Crystal record: Ti3AuAl2 (Cmmm)

The starting structure is a calculated one from the Open Quantum Materials Database.

How was it computed?
r2SCAN: meta-GGA DFT (our DFT code), gave the structure
HSE06: hybrid DFT (our DFT code), relaxed for itself
PBEsol: plane-wave DFT (VASP), relaxed for itself
PBEsol+SOC: plane-wave DFT (our DFT code), at the r2SCAN geometry

Computing times, on virtual CPUs of a shared Intel Xeon server
Method | k-points | One run
r2SCAN (our DFT code) | 11×11×9 | 2.2 min on 1 CPU
r2SCAN (VASP) | 11×11×9 | not given
PBEsol (VASP) | 11×11×9 | not given
PBEsol+SOC (our DFT code) | 11×11×9 | 1.9 min on 2 CPUs
r2SCAN+SOC (our DFT code) | 11×11×9 | 2.3 min on 2 CPUs
HSE06 (our DFT code) | 9×9×7 | 68 s on 6 CPUs
One run is the wall time to compute the 6-atom cell from scratch, at fixed geometry with those k-points, plus any analysis of its bands, orbitals and charges, which differs between methods.

HSE06 tends to make a metal's bands too wide and its moments too large, so a GGA is often nearer to measurement. The density of states is a broadened average over interpolated bands, and can be 20% or more from the value at the Fermi level itself.

What does the calculation predict?
Property | Method and value
Formation energy (eV/atom) | r2SCAN gives −0.474, HSE06 gives −0.450, PBEsol gives −0.462
Volume per atom (Å³) | r2SCAN gives 16.09, HSE06 gives 16.08, PBEsol gives 15.76
Bulk modulus (GPa) | PBEsol gives 136
Density of states at E_F (states/eV per atom) | r2SCAN gives 0.93, HSE06 gives 0.64, PBEsol gives 1.01, PBEsol+SOC gives 1.03
Shear modulus (GPa) | PBEsol gives 59
Debye temperature from elasticity (K) | PBEsol gives 389
Highest phonon at Γ (cm⁻¹) | r2SCAN gives 328, PBEsol gives 330

It has no band gap in r2SCAN, and the states at the Fermi level are mainly Ti d. It has none in HSE06 either. The force field EAM disagrees on the shear modulus, giving 21 GPa.

What is known of its stability?
At 0 K, r2SCAN finds no imaginary vibration at the zone centre.

Where are the atoms?
The crystal is orthorhombic, Cmmm (No. 65), with a = 3.911 Å, b = 11.823 Å, c = 4.174 Å. Its sites are Al 4j (0, 0.1630, 1/2); Ti 2a (0, 0, 0), 4i (0, 0.3299, 0); Au 2c (0, 1/2, 1/2).